Relaxed structures: Cu3Se2

Biaxial strain was applied to Cu3Se2 in the (001) plane. Positive strain is tensile. The atoms and the rest of the lattice relaxed, so that the only stress is the imposed one.

Cu3Se2 (P-421m), -1% biaxial strain in the (001) plane, relaxed in r2SCAN:
{"group": "P-42_1m", "cell": {"a": 6.268, "c": 4.378}, "sites": [["Cu", "2a", 0, 0, 0], ["Cu", "4e", 0.1461, 0.3539, 0.7609], ["Se", "4e", 0.2325, 0.7325, 0.734]]}

Cu3Se2 (P-421m), -1% biaxial strain in the (001) plane, relaxed in PBE:
{"group": "P-42_1m", "cell": {"a": 6.325, "c": 4.429}, "sites": [["Cu", "2a", 0, 0, 0], ["Cu", "4e", 0.1462, 0.3538, 0.7617], ["Se", "4e", 0.2325, 0.7325, 0.733]]}

Cu3Se2 (P-421m), +1% biaxial strain in the (001) plane, relaxed in r2SCAN:
{"group": "P-42_1m", "cell": {"a": 6.394, "c": 4.271}, "sites": [["Cu", "2a", 0, 0, 0], ["Cu", "4e", 0.1448, 0.6448, 0.2403], ["Se", "4e", 0.2277, 0.2723, 0.2632]]}

Cu3Se2 (P-421m), +1% biaxial strain in the (001) plane, relaxed in PBE:
{"group": "P-42_1m", "cell": {"a": 6.453, "c": 4.323}, "sites": [["Cu", "2b", 0, 0, 0.5], ["Cu", "4e", 0.145, 0.645, 0.7394], ["Se", "4e", 0.2279, 0.2721, 0.7641]]}

Cu3Se2 (P-421m), +2% biaxial strain in the (001) plane, relaxed in r2SCAN:
{"group": "P-42_1m", "cell": {"a": 6.458, "c": 4.22}, "sites": [["Cu", "2a", 0, 0, 0], ["Cu", "4e", 0.1442, 0.3558, 0.7583], ["Se", "4e", 0.2255, 0.7255, 0.7388]]}

Cu3Se2 (P-421m), +2% biaxial strain in the (001) plane, relaxed in PBE:
{"group": "P-42_1m", "cell": {"a": 6.517, "c": 4.273}, "sites": [["Cu", "2a", 0, 0, 0], ["Cu", "4e", 0.1444, 0.6444, 0.2408], ["Se", "4e", 0.2258, 0.2742, 0.2622]]}

Cu3Se2 (P-421m), +2% biaxial strain in the (001) plane, other dimensions held, relaxed in r2SCAN:
{"group": "P-42_1m", "cell": {"a": 6.458, "c": 4.323}, "sites": [["Cu", "2a", 0, 0, 0], ["Cu", "4e", 0.1452, 0.6452, 0.2432], ["Se", "4e", 0.2268, 0.2732, 0.2597]]}

Cu3Se2 (P-421m), +2% biaxial strain in the (001) plane, other dimensions held, relaxed in PBE:
{"group": "P-42_1m", "cell": {"a": 6.517, "c": 4.374}, "sites": [["Cu", "2a", 0, 0, 0], ["Cu", "4e", 0.1453, 0.6453, 0.2422], ["Se", "4e", 0.2269, 0.2731, 0.2606]]}
